Relaxed structures: AgCuPdSn

Superlattices of AgCuPdSn and AgAuPdSn were built with (001) interfaces. Each has n planes of Cu and then n of Au, and n was varied. Indices refer to the conventional cell of the ordered crystal (Pmn21). Each stands free: its atoms and lattice relaxed, so the two kinds of layer share one in-plane lattice. The two pure crystals are given unstrained, in the same structure.

AgCuPdSn (Pmn21), relaxed in LAK (VASP):
{"group": "Pmn2_1", "cell": {"a": 4.64, "b": 5.246, "c": 5.797}, "sites": [["Ag", "2a", 0, 0.138, 0.2463], ["Cu", "2a", 0, 0.6805, 0.5091], ["Pd", "2a", 0, 0.2006, 0.7455], ["Sn", "2a", 0, 0.6493, 0.9992]]}

AgCuPdSn (Pmn21), relaxed in rSCAN (GPAW):
{"group": "Pmn2_1", "cell": {"a": 4.561, "b": 5.019, "c": 5.69}, "sites": [["Ag", "2a", 0, 0.1503, 0.2478], ["Cu", "2a", 0, 0.6811, 0.5066], ["Pd", "2a", 0, 0.1902, 0.7471], ["Sn", "2a", 0, 0.6582, 0.9984]]}

AgCuPdSn (Pmn21), relaxed in AM05 (SIESTA):
{"group": "Pmn2_1", "cell": {"a": 4.557, "b": 4.951, "c": 5.671}, "sites": [["Ag", "2a", 0, 0.156, 0.2491], ["Cu", "2a", 0, 0.6846, 0.5039], ["Pd", "2a", 0, 0.1824, 0.7482], ["Sn", "2a", 0, 0.6593, 0.9988]]}

Ag2CuAuPd2Sn2 (Pm), 1 + 1 superlattice, relaxed in AM05 (SIESTA) (doubtful: it relaxed to a cell whose proportions differ from the given one's by over 8%):
{"group": "Pm", "cell": {"a": 4.953, "b": 4.626, "c": 5.851, "beta": 90.65}, "sites": [["Ag", "1a", 0.8425, 0, 0.259], ["Ag", "1b", 0.1659, 0.5, 0.7416], ["Au", "1b", 0.6837, 0.5, 0.0015], ["Cu", "1a", 0.3186, 0, 0.5036], ["Pd", "1a", 0.8208, 0, 0.7396], ["Pd", "1b", 0.1826, 0.5, 0.2566], ["Sn", "1a", 0.3222, 0, 0.9991], ["Sn", "1b", 0.6638, 0.5, 0.4991]]}

Ag2CuAuPd2Sn2 (Pm), 2 + 2 superlattice, relaxed in PBEsol (GPAW):
{"group": "Pm", "cell": {"a": 4.919, "b": 4.627, "c": 11.668, "beta": 90.15}, "sites": [["Ag", "1a", 0.8279, 0, 0.875], ["Ag", "1a", 0.846, 0, 0.3751], ["Ag", "1b", 0.163, 0.5, 0.6161], ["Ag", "1b", 0.1651, 0.5, 0.1333], ["Au", "1a", 0.3196, 0, 0.7472], ["Au", "1b", 0.6741, 0.5, 0.0013], ["Cu", "1a", 0.3209, 0, 0.2492], ["Cu", "1b", 0.683, 0.5, 0.4968], ["Pd", "1a", 0.8157, 0, 0.1355], ["Pd", "1a", 0.8193, 0, 0.6165], ["Pd", "1b", 0.175, 0.5, 0.8757], ["Pd", "1b", 0.1882, 0.5, 0.3757], ["Sn", "1a", 0.313, 0, 0.0064], ["Sn", "1a", 0.3394, 0, 0.4948], ["Sn", "1b", 0.6703, 0.5, 0.2566], ["Sn", "1b", 0.6796, 0.5, 0.7447]]}

Ag2CuAuPd2Sn2 (Pm), 2 + 2 superlattice, relaxed in AM05 (SIESTA):
{"group": "Pm", "cell": {"a": 4.938, "b": 4.639, "c": 11.678, "beta": 90.05}, "sites": [["Ag", "1a", 0.8273, 0, 0.8749], ["Ag", "1a", 0.8464, 0, 0.3749], ["Ag", "1b", 0.1639, 0.5, 0.6162], ["Ag", "1b", 0.1644, 0.5, 0.1335], ["Au", "1a", 0.3153, 0, 0.7474], ["Au", "1b", 0.6786, 0.5, 0.0013], ["Cu", "1a", 0.3176, 0, 0.2497], ["Cu", "1b", 0.6869, 0.5, 0.497], ["Pd", "1a", 0.8167, 0, 0.1347], ["Pd", "1a", 0.8207, 0, 0.6169], ["Pd", "1b", 0.1769, 0.5, 0.8759], ["Pd", "1b", 0.1842, 0.5, 0.3758], ["Sn", "1a", 0.3147, 0, 0.0061], ["Sn", "1a", 0.3419, 0, 0.4946], ["Sn", "1b", 0.6665, 0.5, 0.2564], ["Sn", "1b", 0.6781, 0.5, 0.7446]]}

AgAuPdSn (Pmn21), relaxed in rSCAN (GPAW):
{"group": "Pmn2_1", "cell": {"a": 4.716, "b": 5.103, "c": 5.919}, "sites": [["Ag", "2a", 0, 0.1557, 0.2503], ["Au", "2a", 0, 0.6682, 0.5025], ["Pd", "2a", 0, 0.1729, 0.7484], ["Sn", "2a", 0, 0.6744, 0.9988]]}

AgAuPdSn (Pmn21), relaxed in AM05 (SIESTA):
{"group": "Pmn2_1", "cell": {"a": 4.698, "b": 5.027, "c": 5.904}, "sites": [["Ag", "2a", 0, 0.1619, 0.2502], ["Au", "2a", 0, 0.6761, 0.5015], ["Pd", "2a", 0, 0.1737, 0.7487], ["Sn", "2a", 0, 0.6747, 0.9996]]}
